Relaxed structures: Sc2In2GaN5

One point defect at a time was put into Sc2In2GaN5: N vacancy (next to 4 In and 2 Sc); Ga-on-Sc antisite; F interstitial. The perfect cell has 30 atoms. Its lattice was held, and the atoms relaxed.

A neutral N vacancy (next to 4 In and 2 Sc) in Sc2In2GaN5 (Immm), 30-atom cell, relaxed in r2SCAN:
29
Lattice="-3.1765 -4.5658 0 6.353 -4.5658 0 -1.5882 -2.2829 7.9545" pbc="T T T"
N 0.003 -6.852 0.013
N 3.173 -6.846 0.013
Ga 0.021 -4.518 0.003
N 0 -2.283 0.043
Ga -0.021 -0.048 0.003
N -1.588 -4.566 1.392
N 1.617 -4.561 1.444
N 4.736 -4.571 1.444
Sc 4.695 -6.868 1.491
Sc 1.588 -6.849 1.54
Sc 1.658 -2.263 1.491
N 3.201 -6.893 3.136
N -0.025 -6.804 3.136
In -3.175 -4.67 3.145
In 3.176 -4.566 3.143
In -0.001 -4.462 3.145
N 1.573 -9.118 4.838
In 4.757 -6.855 4.821
In -1.581 -6.842 4.821
In 1.588 -6.849 4.802
N 1.603 -4.579 4.838
N -1.588 -4.566 4.873
Sc 0 -9.132 6.428
Sc 3.168 -9.133 6.412
Sc 0.008 -4.565 6.412
N 3.184 -6.853 6.511
N -3.176 -6.849 6.474
N -0.008 -6.844 6.511
Ga 1.588 -6.849 7.951

A neutral N vacancy (next to 4 In and 2 Sc) in Sc2In2GaN5 (Immm), 30-atom cell, relaxed in PBEsol:
29
Lattice="-3.1666 -4.5558 0 6.3331 -4.5558 0 -1.5833 -2.2779 7.9214" pbc="T T T"
N 3.162 -6.825 0.013
Ga 0.019 -4.506 0
N 0 -2.278 0.043
N 3.171 -2.287 0.013
Ga -0.019 -0.05 0
N -1.583 -4.556 1.409
N 4.731 -4.566 1.442
N 1.602 -4.546 1.442
Sc 4.672 -6.851 1.481
Sc 1.583 -6.834 1.534
Sc 1.662 -2.26 1.481
N 3.188 -6.877 3.112
N -0.022 -6.79 3.112
In -3.166 -4.66 3.133
In 3.167 -4.556 3.13
In -0.001 -4.452 3.133
N 1.573 -9.101 4.823
In -1.581 -6.828 4.796
In 1.583 -6.834 4.778
N 1.594 -4.566 4.823
In -1.586 -2.284 4.796
N -1.583 -4.556 4.854
Sc 0 -9.112 6.398
Sc 3.159 -9.109 6.384
Sc 0.007 -4.559 6.384
N -3.167 -6.834 6.467
N -0.008 -6.831 6.483
N 3.175 -6.837 6.483
Ga 1.583 -6.834 7.912

A neutral Ga-on-Sc antisite in Sc2In2GaN5 (Immm), 30-atom cell, relaxed in r2SCAN:
30
Lattice="-3.1765 -4.5658 0 6.353 -4.5658 0 -1.5882 -2.2829 7.9545" pbc="T T T"
N 3.187 -6.971 0.021
N 0 -6.849 0.019
Ga 0.001 -4.674 0.004
Ga 3.176 -4.458 0.004
N -0.01 -2.161 0.021
N 4.719 -4.661 1.446
N 1.588 -4.566 1.436
N -1.543 -4.471 1.446
Ga -1.588 -2.283 1.444
Sc 1.63 -6.844 1.554
Sc 1.546 -2.287 1.554
N 3.208 -6.87 3.107
N 0 -6.849 3.143
In -3.176 -4.566 3.136
In 3.187 -4.584 3.143
In -0.01 -4.547 3.143
N -0.032 -2.261 3.107
N 1.587 -9.135 4.826
In 1.584 -6.851 4.817
In -1.584 -6.846 4.817
N -1.587 -4.562 4.826
N 1.588 -4.566 4.816
In -1.588 -2.283 4.777
Sc 0.024 -9.146 6.423
Sc -0.024 -4.552 6.423
N -3.134 -6.851 6.495
N 0 -6.849 6.545
N 3.134 -6.846 6.495
Sc -3.176 -4.566 6.464
Ga -1.588 -2.283 7.953

A neutral Ga-on-Sc antisite in Sc2In2GaN5 (Immm), 30-atom cell, relaxed in PBEsol:
30
Lattice="-3.1666 -4.5558 0 6.3331 -4.5558 0 -1.5833 -2.2779 7.9214" pbc="T T T"
N 3.168 -6.919 0.013
N 0 -6.834 0.022
Ga -0.001 -4.63 0.003
Ga 3.167 -4.482 0.003
N -0.001 -2.193 0.013
N 4.717 -4.655 1.433
N 1.583 -4.556 1.435
N -1.55 -4.457 1.433
Ga -1.583 -2.278 1.442
Sc 1.616 -6.823 1.547
Sc 1.551 -2.289 1.547
N 3.2 -6.853 3.091
N 0 -6.834 3.12
In -3.167 -4.556 3.123
In 3.178 -4.574 3.133
In -0.011 -4.537 3.133
N -0.033 -2.259 3.091
N 1.583 -9.111 4.812
In -1.579 -6.832 4.798
In 1.579 -6.836 4.798
N -1.583 -4.556 4.812
N 1.583 -4.556 4.805
In -1.583 -2.278 4.759
Sc 0.019 -9.122 6.401
Sc -3.167 -4.556 6.432
Sc -0.019 -4.545 6.401
N -3.137 -6.834 6.474
N 0 -6.834 6.515
N 3.137 -6.833 6.474
Ga -1.583 -2.278 7.915

A neutral F interstitial in Sc2In2GaN5 (Immm), 30-atom cell, relaxed in r2SCAN:
31
Lattice="-3.1765 -4.5658 0 6.353 -4.5658 0 -1.5882 -2.2829 7.9545" pbc="T T T"
N -1.577 -4.434 0.419
N 4.759 -4.582 1.325
N 1.592 -4.534 1.321
Sc 1.606 -6.914 1.403
Sc -1.593 -2.478 1.368
Sc 1.586 -2.213 1.372
N -1.591 -4.625 1.846
N 0.062 -6.927 3.001
N 3.121 -6.843 2.996
In 3.176 -4.606 3.015
In 3.073 -9.209 3.118
In 0.102 -4.574 3.114
N -0.001 -2.323 3.063
In -1.492 -6.855 4.534
In 4.665 -6.934 4.534
N 1.582 -9.183 4.724
In 1.589 -6.892 4.686
N 1.593 -4.591 4.723
N -1.597 -4.604 4.765
F -3.179 -6.865 5.995
Sc 0.017 -9.201 6.302
Sc 3.176 -9.127 6.348
N -0.066 -6.851 6.34
N 3.225 -6.879 6.342
Sc -0.025 -4.706 6.322
N 1.56 -8.977 7.811
Ga -1.319 -7.069 7.843
Ga 4.507 -7.068 7.848
N 1.61 -4.564 7.812
N -1.576 -4.47 7.805
Ga 1.592 -6.956 7.905

A neutral F interstitial in Sc2In2GaN5 (Immm), 30-atom cell, relaxed in PBEsol:
31
Lattice="-3.1666 -4.5558 0 6.3331 -4.5558 0 -1.5833 -2.2779 7.9214" pbc="T T T"
N -1.575 -4.443 0.445
N 4.742 -4.579 1.318
N 1.59 -4.517 1.313
Sc 1.599 -6.901 1.391
Sc -1.588 -2.465 1.365
Sc 1.582 -2.197 1.362
N -1.586 -4.605 1.853
N 0.063 -6.911 2.974
N 3.109 -6.826 2.97
In 3.164 -4.595 3.001
N 0 -2.315 3.043
In 3.055 -9.187 3.109
In 0.111 -4.562 3.103
In 4.65 -6.923 4.51
In -1.485 -6.834 4.51
N 1.575 -9.167 4.714
In 1.584 -6.877 4.661
N 1.59 -4.575 4.715
N -1.59 -4.593 4.754
F -3.168 -6.845 5.995
Sc 0.016 -9.182 6.275
Sc 3.166 -9.101 6.318
N 3.205 -6.868 6.313
N -0.052 -6.839 6.311
Sc -0.024 -4.701 6.295
N 1.557 -8.979 7.778
Ga -1.316 -7.044 7.805
Ga 4.493 -7.048 7.808
N 1.605 -4.557 7.776
N -1.575 -4.478 7.77
Ga 1.585 -6.938 7.861
